Relaxed structures: CdGe2ZnO4

In CdGe2ZnO4 at 3 GPa, every O atom was replaced by S or Se. Each began in the structure of CdGe2ZnO4, and the atoms and the lattice relaxed at 3 GPa within its symmetry.

CdGe2ZnS4 (P4mm), at 3 GPa, relaxed in rev-vdW-DF2 (VASP):
{"group": "P4mm", "cell": {"a": 4.705, "c": 14.308}, "sites": [["Cd", "1a", 0, 0, 0.5756], ["Cd", "1b", 0.5, 0.5, 0.4191], ["Ge", "1a", 0, 0, 0.3254], ["Ge", "1a", 0, 0, 0.8043], ["Ge", "1b", 0.5, 0.5, 0.1755], ["Ge", "1b", 0.5, 0.5, 0.9498], ["S", "2c", 0, 0.5, 0.012], ["S", "2c", 0, 0.5, 0.2514], ["S", "2c", 0, 0.5, 0.496], ["S", "2c", 0, 0.5, 0.7375], ["Zn", "1a", 0, 0, 0.9853], ["Zn", "1b", 0.5, 0.5, 0.7713]]}

CdGe2ZnSe4 (P4mm), at 3 GPa, relaxed in rev-vdW-DF2 (VASP):
{"group": "P4mm", "cell": {"a": 4.901, "c": 14.742}, "sites": [["Cd", "1a", 0, 0, 0.5825], ["Cd", "1b", 0.5, 0.5, 0.4097], ["Ge", "1a", 0, 0, 0.3349], ["Ge", "1a", 0, 0, 0.8029], ["Ge", "1b", 0.5, 0.5, 0.1729], ["Ge", "1b", 0.5, 0.5, 0.9481], ["Se", "2c", 0, 0.5, 0.0159], ["Se", "2c", 0, 0.5, 0.2543], ["Se", "2c", 0, 0.5, 0.4954], ["Se", "2c", 0, 0.5, 0.7338], ["Zn", "1a", 0, 0, 0.9729], ["Zn", "1b", 0.5, 0.5, 0.7775]]}
